Relaxed structures: InAl5P3As3

In InAl5P3As3, every In atom was replaced by Ga or Sb. Each began in the structure of InAl5P3As3, and the atoms and the lattice relaxed within its symmetry.

InAl5P3As3 (Cm), relaxed in PBE (VASP):
{"group": "Cm", "cell": {"a": 20.901, "b": 4.02, "c": 6.971, "beta": 109.39}, "sites": [["Al", "2a", 0.1691, 0, 0.4951], ["Al", "2a", 0.3347, 0.5, 0.5037], ["Al", "2a", 0.3384, 0, 0.0046], ["Al", "2a", 0.4945, 0.5, 0.9968], ["Al", "2a", 0.4956, 0, 0.4924], ["As", "2a", 0.0336, 0.5, 0.8668], ["As", "2a", 0.0416, 0, 0.3734], ["As", "2a", 0.2147, 0, 0.8652], ["In", "2a", 0.1669, 0.5, 0.008], ["P", "2a", 0.2125, 0.5, 0.395], ["P", "2a", 0.3733, 0, 0.3739], ["P", "2a", 0.3744, 0.5, 0.8751]]}

GaAl5P3As3 (Cm), relaxed in PBE (VASP):
{"group": "Cm", "cell": {"a": 20.634, "b": 3.976, "c": 6.879, "beta": 109.43}, "sites": [["Al", "2a", 0.1685, 0, 0.4941], ["Al", "2a", 0.3334, 0.5, 0.4995], ["Al", "2a", 0.3368, 0, 0.0045], ["Al", "2a", 0.496, 0.5, 0.9955], ["Al", "2a", 0.497, 0, 0.4976], ["As", "2a", 0.0406, 0.5, 0.8754], ["As", "2a", 0.0411, 0, 0.3732], ["As", "2a", 0.2102, 0, 0.8754], ["Ga", "2a", 0.1681, 0.5, 0.0084], ["P", "2a", 0.21, 0.5, 0.3779], ["P", "2a", 0.3737, 0.5, 0.8724], ["P", "2a", 0.374, 0, 0.3759]]}

GaAl5P3As3 (Cm), held on the lattice of InAl5P3As3, relaxed in PBE (VASP):
{"group": "Cm", "cell": {"a": 20.901, "b": 4.021, "c": 6.971, "beta": 109.39}, "sites": [["Al", "2a", 0.003, 0.5, 0.5024], ["Al", "2a", 0.004, 0, 0.0044], ["Al", "2a", 0.1633, 0.5, 0.9956], ["Al", "2a", 0.1667, 0, 0.5004], ["Al", "2a", 0.3315, 0.5, 0.5056], ["As", "2a", 0.2898, 0.5, 0.1245], ["As", "2a", 0.459, 0.5, 0.627], ["As", "2a", 0.4596, 0, 0.1249], ["Ga", "2a", 0.332, 0, 0.9915], ["P", "2a", 0.1259, 0.5, 0.6243], ["P", "2a", 0.1262, 0, 0.1274], ["P", "2a", 0.29, 0, 0.622]]}
